Relaxed structures: K4NaAgCl6

Shear strain was applied to K4NaAgCl6 between [010] and [001]. The strain is the decrease of the right angle between them, in hundredths of a radian. Indices refer to the conventional cell of the ordered crystal (Cmmm). On the tetragonal axes of the simpler crystal in which Ag and Na aren't told apart, [001] is of the type <110> and [010] is of the type <001>. Only the atoms relaxed in the strained cells.

K4NaAgCl6 (Cmmm), +1.12% shear strain between [010] and [001], relaxed in PBE (VASP):
{"group": "C2/m", "cell": {"a": 18.148, "b": 6.218, "c": 6.215, "beta": 90.64}, "sites": [["Ag", "2a", 0, 0, 0], ["Cl", "2b", 0, 0.5, 0], ["Cl", "2c", 0, 0, 0.5], ["Cl", "4i", 0.1501, 0, 0.0001], ["Cl", "4i", 0.1608, 0.5, 0.5009], ["K", "4i", 0.1639, 0, 0.5], ["K", "4i", 0.1647, 0.5, 0.0007], ["Na", "2d", 0, 0.5, 0.5]]}

K4NaAgCl6 (Cmmm), +2.25% shear strain between [010] and [001], relaxed in PBE (VASP):
{"group": "C2/m", "cell": {"a": 18.148, "b": 6.218, "c": 6.216, "beta": 91.29}, "sites": [["Ag", "2a", 0, 0, 0], ["Cl", "2b", 0, 0.5, 0], ["Cl", "2c", 0, 0, 0.5], ["Cl", "4i", 0.1501, 0, 0.0003], ["Cl", "4i", 0.1608, 0.5, 0.5017], ["K", "4i", 0.1639, 0, 0.5001], ["K", "4i", 0.1647, 0.5, 0.0014], ["Na", "2d", 0, 0.5, 0.5]]}

K4NaAgCl6 (Cmmm), +3.38% shear strain between [010] and [001], relaxed in PBE (VASP):
{"group": "C2/m", "cell": {"a": 18.15, "b": 6.218, "c": 6.216, "beta": 91.94}, "sites": [["Ag", "2a", 0, 0, 0], ["Cl", "2b", 0, 0.5, 0], ["Cl", "2c", 0, 0, 0.5], ["Cl", "4i", 0.1501, 0, 0.0005], ["Cl", "4i", 0.1608, 0.5, 0.5027], ["K", "4i", 0.1639, 0, 0.5001], ["K", "4i", 0.1647, 0.5, 0.0022], ["Na", "2d", 0, 0.5, 0.5]]}
